Relaxed structures: SnSiC2

In SnSiC2, every Sn atom was replaced by Ge or Pb. Each began in the structure of SnSiC2, and the atoms and the lattice relaxed within its symmetry.

SnSiC2 (P3m1), relaxed in rSCAN (GPAW):
{"group": "P3m1", "cell": {"a": 3.324, "c": 10.949}, "sites": [["C", "1a", 0, 0, 0.7761], ["C", "1b", "1/3", "2/3", 0.001], ["C", "1b", "1/3", "2/3", 0.5037], ["C", "1c", "2/3", "1/3", 0.2257], ["Si", "1a", 0, 0, 0.9458], ["Si", "1b", "1/3", "2/3", 0.1733], ["Sn", "1b", "1/3", "2/3", 0.6996], ["Sn", "1c", "2/3", "1/3", 0.4269]]}

GeSiC2 (P3m1), relaxed in PBE (GPAW):
{"group": "P3m1", "cell": {"a": 3.181, "c": 10.431}, "sites": [["C", "1a", 0, 0, 0.7592], ["C", "1b", "1/3", "2/3", 0.0005], ["C", "1b", "1/3", "2/3", 0.501], ["C", "1c", "2/3", "1/3", 0.2408], ["Ge", "1b", "1/3", "2/3", 0.692], ["Ge", "1c", "2/3", "1/3", 0.4343], ["Si", "1a", 0, 0, 0.9412], ["Si", "1b", "1/3", "2/3", 0.1832]]}

GeSiC2 (P3m1), relaxed in rSCAN (GPAW):
{"group": "P3m1", "cell": {"a": 3.154, "c": 10.343}, "sites": [["C", "1a", 0, 0, 0.7586], ["C", "1b", "1/3", "2/3", 0.0005], ["C", "1b", "1/3", "2/3", 0.501], ["C", "1c", "2/3", "1/3", 0.2413], ["Ge", "1b", "1/3", "2/3", 0.6917], ["Ge", "1c", "2/3", "1/3", 0.4346], ["Si", "1a", 0, 0, 0.9409], ["Si", "1b", "1/3", "2/3", 0.1834]]}

PbSiC2 (P3m1), relaxed in rSCAN (GPAW):
{"group": "P3m1", "cell": {"a": 3.391, "c": 11.305}, "sites": [["C", "1a", 0, 0, 0.7858], ["C", "1b", "1/3", "2/3", 0.0023], ["C", "1b", "1/3", "2/3", 0.5053], ["C", "1c", "2/3", "1/3", 0.2172], ["Pb", "1b", "1/3", "2/3", 0.7019], ["Pb", "1c", "2/3", "1/3", 0.4219], ["Si", "1a", 0, 0, 0.9489], ["Si", "1b", "1/3", "2/3", 0.1687]]}

GeSiC2 (P3m1), held on the lattice of SnSiC2, relaxed in PBE (GPAW):
{"group": "P3m1", "cell": {"a": 3.347, "c": 11.031}, "sites": [["C", "1a", 0, 0, 0.7594], ["C", "1b", "1/3", "2/3", 0.0005], ["C", "1b", "1/3", "2/3", 0.501], ["C", "1c", "2/3", "1/3", 0.24], ["Ge", "1b", "1/3", "2/3", 0.6928], ["Ge", "1c", "2/3", "1/3", 0.4353], ["Si", "1a", 0, 0, 0.9406], ["Si", "1b", "1/3", "2/3", 0.1823]]}

GeSiC2 (P3m1), held on the lattice of SnSiC2, relaxed in rSCAN (GPAW):
{"group": "P3m1", "cell": {"a": 3.324, "c": 10.95}, "sites": [["C", "1a", 0, 0, 0.7587], ["C", "1b", "1/3", "2/3", 0.0005], ["C", "1b", "1/3", "2/3", 0.501], ["C", "1c", "2/3", "1/3", 0.2407], ["Ge", "1b", "1/3", "2/3", 0.6924], ["Ge", "1c", "2/3", "1/3", 0.4356], ["Si", "1a", 0, 0, 0.9403], ["Si", "1b", "1/3", "2/3", 0.1827]]}
